Relaxed structures: LaSbTe

One point defect at a time was put into LaSbTe: Sb vacancy; La vacancy; Te interstitial. The perfect cell has 24 atoms. Its lattice was held, and the atoms relaxed.

LaSbTe (P4/nmm), relaxed in r2SCAN:
{"group": "P4/nmm", "origin": 2, "cell": {"a": 4.413, "c": 9.742}, "sites": [["La", "2c", 0.25, 0.25, 0.2786], ["Sb", "2a", 0.25, 0.75, 0], ["Te", "2c", 0.25, 0.25, 0.6269]]}

A neutral Sb vacancy in LaSbTe (P4/nmm), 24-atom cell, relaxed in r2SCAN:
{"group": "I-4m2", "cell": {"a": 8.827, "c": 19.484}, "sites": [["La", "8i", 0, 0.2497, 0.862], ["La", "8i", 0, 0.2554, 0.3618], ["Sb", "2a", 0, 0, 0], ["Sb", "4f", 0, 0.5, 0.5004], ["Sb", "8g", 0.2485, 0.2485, 0.5], ["Te", "8i", 0, 0.2466, 0.6843], ["Te", "8i", 0, 0.2495, 0.1872]]}

A neutral Sb vacancy in LaSbTe (P4/nmm), 24-atom cell, relaxed in PBE:
{"group": "I-4m2", "cell": {"a": 8.847, "c": 19.358}, "sites": [["La", "8i", 0, 0.2501, 0.3621], ["La", "8i", 0, 0.2554, 0.8619], ["Sb", "2b", 0, 0, 0.5], ["Sb", "4f", 0, 0.5, 0.0006], ["Sb", "8g", 0.2469, 0.2469, 0], ["Te", "8i", 0, 0.2464, 0.1841], ["Te", "8i", 0, 0.2495, 0.6865]]}

A neutral La vacancy in LaSbTe (P4/nmm), 24-atom cell, relaxed in r2SCAN:
{"group": "I4mm", "cell": {"a": 8.827, "c": 19.484}, "sites": [["La", "2a", 0, 0, 0.1082], ["La", "4b", 0, 0.5, 0.1085], ["La", "8c", 0.2499, 0.2499, 0.3915], ["Sb", "8d", 0, 0.2517, 0.7499], ["Sb", "8d", 0, 0.2529, 0.2508], ["Te", "2a", 0, 0, 0.4316], ["Te", "2a", 0, 0, 0.9327], ["Te", "4b", 0, 0.5, 0.4357], ["Te", "8c", 0.2491, 0.2491, 0.5649]]}

A neutral La vacancy in LaSbTe (P4/nmm), 24-atom cell, relaxed in PBE:
{"group": "I4mm", "cell": {"a": 8.847, "c": 19.358}, "sites": [["La", "2a", 0, 0, 0.109], ["La", "4b", 0, 0.5, 0.1089], ["La", "8c", 0.2498, 0.2498, 0.8911], ["Sb", "8d", 0, 0.2514, 0.7493], ["Sb", "8d", 0, 0.2525, 0.2512], ["Te", "2a", 0, 0, 0.4302], ["Te", "2a", 0, 0, 0.9321], ["Te", "4b", 0, 0.5, 0.435], ["Te", "8c", 0.2488, 0.2488, 0.5659]]}

A neutral Te interstitial in LaSbTe (P4/nmm), 24-atom cell, relaxed in r2SCAN:
{"group": "I-4m2", "cell": {"a": 8.827, "c": 19.484}, "sites": [["La", "8i", 0, 0.2504, 0.1313], ["La", "8i", 0, 0.2686, 0.6363], ["Sb", "2a", 0, 0, 0], ["Sb", "2b", 0, 0, 0.5], ["Sb", "4f", 0, 0.5, 0.5014], ["Sb", "8g", 0.2455, 0.2455, 0], ["Te", "2c", 0, 0.5, 0.25], ["Te", "8i", 0, 0.2225, 0.3457], ["Te", "8i", 0, 0.2388, 0.8095]]}

A neutral Te interstitial in LaSbTe (P4/nmm), 24-atom cell, relaxed in PBE:
{"group": "I-4m2", "cell": {"a": 8.847, "c": 19.358}, "sites": [["La", "8i", 0, 0.2495, 0.1317], ["La", "8i", 0, 0.2688, 0.6363], ["Sb", "2a", 0, 0, 0], ["Sb", "2b", 0, 0, 0.5], ["Sb", "4f", 0, 0.5, 0.5009], ["Sb", "8g", 0.2458, 0.2458, 0], ["Te", "2c", 0, 0.5, 0.25], ["Te", "8i", 0, 0.2229, 0.3466], ["Te", "8i", 0, 0.2392, 0.81]]}
